Relaxed structures from a DFT study of Ta on Zn's site in ZnTe (F-43m)

They can include metastable forms and reference structures, such as a clean host or a free molecule. Learned potentials proposed many of the starting structures, and made any amorphous part.

A periodic cell (TaTe27Zn26, charge -2, atomic moments summing to 1.9 μB), relaxed in DD-RSH-CAM:
54
Lattice="9.1221 0 -9.1221 0 9.1221 -9.1221 9.1221 9.1221 0" pbc="T T T"
Te 10.475 10.617 -16.873
Te 13.665 13.66 -16.719
Te 16.725 16.725 -16.737
Zn 12.021 9.292 -15.215
Zn 15.052 12.022 -15.191
Zn 18.226 15.206 -15.202
Te 10.705 13.618 -13.751
Te 16.664 13.664 -13.754
Te 10.617 7.606 -13.698
Te 7.59 10.654 -13.68
Te 13.67 16.744 -13.682
Te 13.728 10.437 -13.628
Zn 12.308 12.147 -12.302
Zn 9.112 3.054 -12.159
Zn 12.158 6.093 -12.159
Zn 9.128 9.13 -12.16
Zn 15.201 15.199 -12.164
Zn 12.152 18.242 -12.152
Te 16.298 10.887 -11.053
Te 10.623 4.566 -10.655
Te 10.667 10.69 -10.675
Te 7.637 13.729 -10.691
Te 7.587 7.61 -10.643
Te 13.629 7.595 -10.64
Te 4.552 10.655 -10.642
Te 13.642 13.713 -10.644
Te 10.611 16.73 -10.627
Ta 17.858 9.266 -9.491
Zn 12.145 3.042 -9.109
Zn 6.077 3.051 -9.123
Zn 3.038 6.097 -9.125
Zn 9.117 6.085 -9.12
Zn 15.194 6.087 -9.122
Zn 6.071 9.123 -9.114
Zn 12.159 9.13 -9.128
Zn 9.12 12.171 -9.131
Te 7.576 4.567 -7.607
Te 4.495 7.65 -7.571
Te 10.634 7.619 -7.608
Te 13.675 10.65 -7.596
Te 7.594 10.655 -7.614
Te 10.634 13.691 -7.599
Zn 6.085 -0.001 -6.085
Zn 3.036 3.043 -6.08
Zn 9.123 3.038 -6.099
Zn 6.071 6.092 -6.092
Zn 12.166 6.087 -6.089
Zn 9.12 9.133 -6.084
Te 7.638 7.56 -4.663
Te 4.548 4.568 -4.563
Te 10.634 10.651 -4.554
Zn 9.264 6.087 -3.178
Zn 6.08 3.053 -3.034
Zn 7.145 8.062 -2.104

A periodic cell (TaTe27Zn26, charge -3, atomic moments summing to 1.3 μB), relaxed in DD-RSH-CAM:
54
Lattice="9.1221 0 -9.1221 0 9.1221 -9.1221 9.1221 9.1221 0" pbc="T T T"
Zn 15.201 15.206 -18.234
Te 10.429 10.664 -16.93
Te 16.825 16.727 -16.82
Te 13.668 13.659 -16.713
Zn 12.02 9.411 -15.337
Zn 15.303 18.177 -15.293
Zn 9.118 6.097 -15.209
Zn 15.053 12.156 -15.054
Te 10.66 7.652 -13.734
Te 7.593 10.645 -13.691
Te 10.712 13.624 -13.748
Te 16.714 13.718 -13.704
Te 13.69 16.772 -13.702
Te 13.713 10.443 -13.649
Zn 12.312 12.148 -12.302
Zn 9.264 15.208 -12.294
Zn 9.116 3.037 -12.151
Zn 12.156 6.096 -12.171
Zn 9.129 9.127 -12.167
Zn 6.081 12.161 -12.151
Zn 15.199 15.206 -12.164
Zn 12.019 18.099 -12.146
Te 16.256 10.859 -11.11
Te 10.631 4.572 -10.662
Te 4.516 10.608 -10.681
Te 10.674 10.683 -10.672
Te 7.632 13.708 -10.687
Te 7.6 7.614 -10.636
Te 13.61 7.573 -10.624
Te 13.655 13.718 -10.647
Te 10.511 16.72 -10.534
Ta 17.821 9.344 -9.53
Zn 12.155 3.036 -9.121
Zn 9.12 6.082 -9.119
Zn 6.072 9.129 -9.114
Zn 12.166 9.128 -9.121
Zn 9.119 12.165 -9.124
Zn 15.211 12.16 -9.13
Zn 12.152 15.214 -9.128
Te 7.575 4.571 -7.607
Te 10.632 7.619 -7.603
Te 4.499 7.652 -7.574
Te 13.7 10.643 -7.586
Te 7.559 10.689 -7.572
Te 10.648 13.674 -7.588
Zn 9.121 3.04 -6.093
Zn 6.077 6.096 -6.086
Zn 12.172 6.09 -6.089
Zn 9.114 9.131 -6.083
Zn 12.158 12.153 -6.076
Te 4.558 4.56 -4.561
Te 7.627 7.568 -4.625
Te 10.634 10.643 -4.548
Zn 7.153 7.923 -1.976

A periodic cell (TaTe27Zn26, charge -2, atomic moments summing to 0.8 μB), relaxed in DD-RSH-CAM:
54
Lattice="9.1221 0 -9.1221 0 9.1221 -9.1221 9.1221 9.1221 0" pbc="T T T"
Zn 12.149 12.156 -18.233
Te 16.711 16.858 -16.869
Te 10.542 10.574 -16.814
Te 13.659 13.575 -16.627
Zn 18.221 15.343 -15.355
Zn 15.188 12.02 -15.054
Te 16.739 13.75 -13.766
Te 10.617 7.599 -13.712
Te 7.585 10.655 -13.687
Te 10.735 13.569 -13.701
Te 13.665 16.743 -13.691
Te 13.762 10.395 -13.608
Zn 9.266 15.195 -12.303
Zn 9.121 3.054 -12.169
Zn 12.156 6.087 -12.16
Zn 9.119 9.123 -12.166
Zn 12.314 12.021 -12.181
Zn 15.201 15.197 -12.169
Te 16.252 10.901 -11.118
Te 7.583 7.603 -10.652
Te 13.666 7.596 -10.651
Te 4.553 10.655 -10.659
Te 13.641 13.706 -10.657
Te 7.586 13.775 -10.653
Te 10.493 16.852 -10.65
Te 10.63 4.562 -10.648
Te 10.629 10.647 -10.648
Ta 17.842 9.497 -9.526
Zn 12.01 15.217 -9.274
Zn 6.075 3.048 -9.117
Zn 9.113 6.086 -9.126
Zn 6.071 9.125 -9.119
Zn 12.163 9.118 -9.128
Zn 9.11 12.18 -9.134
Zn 15.06 6.08 -8.978
Te 4.492 7.553 -7.676
Te 7.586 4.565 -7.609
Te 10.632 7.597 -7.609
Te 7.592 10.643 -7.615
Te 13.66 10.659 -7.607
Te 10.624 13.693 -7.622
Zn 9.126 3.038 -6.098
Zn 6.071 6.088 -6.091
Zn 12.156 6.077 -6.081
Zn 3.045 9.143 -6.096
Zn 9.118 9.123 -6.08
Zn 15.204 9.117 -6.091
Zn 12.155 12.165 -6.083
Te 4.543 4.563 -4.573
Te 7.612 7.568 -4.621
Te 10.629 10.657 -4.572
Zn 6.085 3.058 -3.038
Zn 12.148 9.115 -3.039
Zn 7.275 8.047 -1.98
